Relaxed structures: VCr

In VCr, every Cr atom was replaced by Mn, Fe or Re. Each began in the structure of VCr, and the atoms and the lattice relaxed within its symmetry.

VCr (Imma), relaxed in r2SCAN (our DFT code):
{"group": "Imma", "cell": {"a": 2.895, "b": 4.019, "c": 8.375}, "sites": [["Cr", "4e", 0, 0.25, 0.6309], ["V", "4e", 0, 0.25, 0.1196]]}

VCr (Imma), relaxed in PBEsol (our DFT code):
{"group": "Imma", "cell": {"a": 2.874, "b": 4.022, "c": 8.259}, "sites": [["Cr", "4e", 0, 0.25, 0.3703], ["V", "4e", 0, 0.25, 0.8794]]}

VCr (Imma), relaxed in vdW-DF3-opt1 (Quantum ESPRESSO):
{"group": "Imma", "cell": {"a": 2.878, "b": 4.026, "c": 8.272}, "sites": [["Cr", "4e", 0, 0.25, 0.3703], ["V", "4e", 0, 0.25, 0.8793]]}

VCr (Imma), relaxed in HSE03 (our DFT code):
{"group": "Imma", "cell": {"a": 2.884, "b": 3.936, "c": 8.463}, "sites": [["Cr", "4e", 0, 0.25, 0.632], ["V", "4e", 0, 0.25, 0.1182]]}

VCr (Imma), relaxed in HSE06 (our DFT code):
{"group": "Imma", "cell": {"a": 2.883, "b": 3.926, "c": 8.474}, "sites": [["Cr", "4e", 0, 0.25, 0.6323], ["V", "4e", 0, 0.25, 0.1179]]}

VCr (Imma), relaxed in LDA (SIESTA):
{"group": "Imma", "cell": {"a": 2.851, "b": 3.992, "c": 8.186}, "sites": [["Cr", "4e", 0, 0.25, 0.3703], ["V", "4e", 0, 0.25, 0.8793]]}

VMn (Imma), relaxed in r2SCAN (our DFT code):
{"group": "Imma", "cell": {"a": 2.851, "b": 3.995, "c": 8.194}, "sites": [["Mn", "4e", 0, 0.25, 0.6248], ["V", "4e", 0, 0.25, 0.1217]]}

VMn (Imma), relaxed in PBEsol (our DFT code):
{"group": "Imma", "cell": {"a": 2.836, "b": 3.973, "c": 8.135}, "sites": [["Mn", "4e", 0, 0.25, 0.624], ["V", "4e", 0, 0.25, 0.1228]]}

VMn (Imma), relaxed in LDA (SIESTA):
{"group": "Imma", "cell": {"a": 2.813, "b": 3.941, "c": 8.066}, "sites": [["Mn", "4e", 0, 0.25, 0.6237], ["V", "4e", 0, 0.25, 0.1231]]}

VFe (Imma), spin-polarized, relaxed in r2SCAN (our DFT code) (doubtful):
{"group": "Imma", "cell": {"a": 2.93, "b": 4.09, "c": 8.274}, "sites": [["Fe", "4e", 0, 0.25, 0.6258], ["V", "4e", 0, 0.25, 0.1233]]}

VFe (Imma), spin-polarized, relaxed in LDA (SIESTA) (doubtful):
{"group": "Imma", "cell": {"a": 2.798, "b": 3.927, "c": 8.039}, "sites": [["Fe", "4e", 0, 0.25, 0.6143], ["V", "4e", 0, 0.25, 0.1263]]}

VRe (Imma), relaxed in r2SCAN (our DFT code):
{"group": "Imma", "cell": {"a": 3.022, "b": 4.24, "c": 8.634}, "sites": [["Re", "4e", 0, 0.25, 0.3767], ["V", "4e", 0, 0.25, 0.874]]}

VRe (Imma), relaxed in PBEsol (our DFT code):
{"group": "Imma", "cell": {"a": 3.004, "b": 4.223, "c": 8.585}, "sites": [["Re", "4e", 0, 0.25, 0.3771], ["V", "4e", 0, 0.25, 0.8733]]}

VRe (Imma), relaxed in vdW-DF3-opt1 (Quantum ESPRESSO):
{"group": "Imma", "cell": {"a": 3.01, "b": 4.231, "c": 8.611}, "sites": [["Re", "4e", 0, 0.25, 0.3772], ["V", "4e", 0, 0.25, 0.8731]]}

VRe (Imma), relaxed in HSE03 (our DFT code):
{"group": "Imma", "cell": {"a": 3.011, "b": 4.22, "c": 8.616}, "sites": [["Re", "4e", 0, 0.25, 0.623], ["V", "4e", 0, 0.25, 0.126]]}

VRe (Imma), relaxed in HSE06 (our DFT code):
{"group": "Imma", "cell": {"a": 3.01, "b": 4.218, "c": 8.611}, "sites": [["Re", "4e", 0, 0.25, 0.377], ["V", "4e", 0, 0.25, 0.874]]}

VRe (Imma), relaxed in LDA (SIESTA):
{"group": "Imma", "cell": {"a": 2.985, "b": 4.199, "c": 8.54}, "sites": [["Re", "4e", 0, 0.25, 0.3773], ["V", "4e", 0, 0.25, 0.8729]]}

VRe (Imma), held on the lattice of VCr, relaxed in r2SCAN (our DFT code):
{"group": "Imma", "cell": {"a": 2.895, "b": 4.019, "c": 8.375}, "sites": [["Re", "4e", 0, 0.25, 0.622], ["V", "4e", 0, 0.25, 0.1282]]}

VRe (Imma), held on the lattice of VCr, relaxed in PBEsol (our DFT code):
{"group": "Imma", "cell": {"a": 2.874, "b": 4.022, "c": 8.259}, "sites": [["Re", "4e", 0, 0.25, 0.6214], ["V", "4e", 0, 0.25, 0.1291]]}

VRe (Imma), held on the lattice of VCr, relaxed in LDA (SIESTA):
{"group": "Imma", "cell": {"a": 2.85, "b": 3.992, "c": 8.187}, "sites": [["Re", "4e", 0, 0.25, 0.6211], ["V", "4e", 0, 0.25, 0.1297]]}
